Crystal record: Ni6Se (R-3m)

Ni6Se was modelled from Pd6Te (R-3m) by replacing Te by Se, then replacing Pd by Ni.

Structure relaxed by r2SCAN in the program VASP. Relaxed separately: PBEsol (VASP) and the machine-learned potential SevenNet-0.

Computing times, on virtual CPUs of a shared Intel Xeon server
Method | k-points | One run
r2SCAN (VASP) | 9×9×9 | not given
PBEsol (VASP) | 9×9×9 | not given
SevenNet-0 | n/a | under 1 s on 1 CPU
PBEsol+DMFT (w2dynamics) | 12×12×12 | 15 min on 16 CPUs
One run is the wall time to compute the 7-atom cell from scratch, at fixed geometry with those k-points, plus any analysis of its bands, orbitals and charges, which differs between methods. DMFT's k-points and times are for primitive cells, which can have fewer atoms, and one run covers its bands and all the iterations of its loop.

A machine-learned potential finds that this structure, once disturbed, distorts and gains at least 44 meV per atom. The properties listed below are for a state with no moment on Ni. The density of states is a broadened average over interpolated bands, and can be 20% or more from the value at the Fermi level itself.

The crystal is trigonal (R-3m). Its primitive cell in JSON:
{"lattice_angstrom": [[-3.4404, -1.9863, 0.0], [3.4404, -1.9863, 0.0], [1.1468, 1.9863, 5.7062]], "species": ["Ni", "Ni", "Ni", "Ni", "Ni", "Ni", "Se"], "fractional": [[0.2825, 0.1413, 0.4238], [0.7175, 0.8587, 0.5762], [0.5757, 0.2878, 0.8635], [0.4243, 0.7122, 0.1365], [0.8696, 0.4348, 0.3044], [0.1304, 0.5652, 0.6956], [0.0, 0.0, 0.0]]}

Formation energy (eV/atom): r2SCAN gives 0.133, PBEsol gives 0.050, SevenNet-0 gives 0.073
Volume per atom (Å³): r2SCAN gives 11.14, PBEsol gives 11.02, SevenNet-0 gives 11.42
Density of states at E_F (states/eV per atom): r2SCAN gives 1.05, PBEsol gives 1.13

It has no band gap in r2SCAN, and the states at the Fermi level are mainly Ni d. Dynamical mean-field theory (PBEsol+DMFT in w2dynamics; U = 8.5 eV and J = 0.93 eV on Ni d; a static U of 3 eV on Se p) describes the paramagnet at 600 K. Such results depend on U and J, and some true Mott insulators stay metals. The paramagnet is a Fermi liquid. It has a mass enhancement of 2.0 and no large unscreened d moment.

At 0 K, SevenNet-0 finds it unstable against strain. In r2SCAN it is unstable against its elements.